Relaxed structures: SrAcAlO4

In SrAcAlO4, every Al atom was replaced by Ga or In. Each began in the structure of SrAcAlO4, and the atoms and the lattice relaxed within its symmetry.

SrAcAlO4 (I4mm), relaxed in PBEsol:
{"group": "I4mm", "cell": {"a": 3.79, "c": 12.757}, "sites": [["Ac", "2a", 0, 0, 0.2836], ["Al", "2a", 0, 0, 0.6312], ["O", "2a", 0, 0, 0.4812], ["O", "2a", 0, 0, 0.8034], ["O", "4b", 0, 0.5, 0.1427], ["Sr", "2a", 0, 0, 0.0008]]}

SrAcGaO4 (I4mm), relaxed in PBEsol:
{"group": "I4mm", "cell": {"a": 3.861, "c": 12.871}, "sites": [["Ac", "2a", 0, 0, 0.2831], ["Ga", "2a", 0, 0, 0.6291], ["O", "2a", 0, 0, 0.4761], ["O", "2a", 0, 0, 0.8088], ["O", "4b", 0, 0.5, 0.1441], ["Sr", "2a", 0, 0, 0.0002]]}

SrAcInO4 (I4mm), unstable to distortion according to a learned potential, relaxed in PBEsol:
{"group": "I4mm", "cell": {"a": 4.123, "c": 12.842}, "sites": [["Ac", "2a", 0, 0, 0.2816], ["In", "2a", 0, 0, 0.6336], ["O", "2a", 0, 0, 0.4653], ["O", "2a", 0, 0, 0.8133], ["O", "4b", 0, 0.5, 0.1474], ["Sr", "2a", 0, 0, 0.9969]]}

SrAcGaO4 (I4mm), held on the lattice of SrAcAlO4, relaxed in r2SCAN:
{"group": "I4mm", "cell": {"a": 3.799, "c": 12.9}, "sites": [["Ac", "2a", 0, 0, 0.2842], ["Ga", "2a", 0, 0, 0.6273], ["O", "2a", 0, 0, 0.4765], ["O", "2a", 0, 0, 0.8103], ["O", "4b", 0, 0.5, 0.1435], ["Sr", "2a", 0, 0, 0.0002]]}

SrAcGaO4 (I4mm), held on the lattice of SrAcAlO4, relaxed in PBEsol:
{"group": "I4mm", "cell": {"a": 3.79, "c": 12.757}, "sites": [["Ac", "2a", 0, 0, 0.284], ["Ga", "2a", 0, 0, 0.6285], ["O", "2a", 0, 0, 0.4755], ["O", "2a", 0, 0, 0.8099], ["O", "4b", 0, 0.5, 0.1437], ["Sr", "2a", 0, 0, 0.0002]]}
